Tetragonal CsSrAl7Ge from first principles

CsSrAl7Ge was built from BaSrAl7Ge (P4mm; itself made from Sr2Al7Ge by substitution) by replacing Ba by Cs.

How was it computed?
Structure relaxed by PBE in the program Quantum ESPRESSO. Relaxed separately: the machine-learned potential PET-OMat-S.

Computing times, on virtual CPUs of a shared server
Method | k-points | One run
PBE (Quantum ESPRESSO) | 8×8×3 | 91 s on 4 CPUs
rSCAN (VASP) | 8×8×3 | not given
PET-OMat-S | n/a | under 1 s on 1 CPU
One run is the wall time to compute the 10-atom cell from scratch, at fixed geometry with those k-points, plus any analysis of its bands, orbitals and charges, which differs between methods.

The density of states is a broadened average over interpolated bands, and can be 20% or more from the value at the Fermi level itself.

Where are the atoms?
The crystal is tetragonal (P4mm). Its primitive cell in POSCAR format:
CsSrAl7Ge
1.0
0 -4.548 0
-4.548 0 0
0 0 -11.3972
Al Ge Sr Cs
7 1 1 1
Direct
0.5 0 0.7577
0 0.5 0.241
0 0.5 0.7577
0.5 0 0.241
0 0 0.3746
0 0 0.6284
0.5 0.5 0.112
0.5 0.5 0.8873
0 0 0.9998
0.5 0.5 0.5007

What does the calculation predict?
Property | Method and value
Formation energy (eV/atom) | PBE gives −0.072, PET-OMat-S gives −0.068
Volume per atom (Å³) | PBE gives 23.57, PET-OMat-S gives 23.62
Bulk modulus (GPa) | PET-OMat-S gives 43
Density of states at E_F (states/eV per atom) | PBE gives 0.31

It has no band gap in PBE, and the states at the Fermi level are mainly Al p and Al s. With 10×10×4 k-points in place of 8×8×3, PBE gives a density of states at E_F of 0.27 states/eV per atom.

What is known of its stability?
At 0 K, PET-OMat-S finds no imaginary vibration in a supercell of 40 atoms.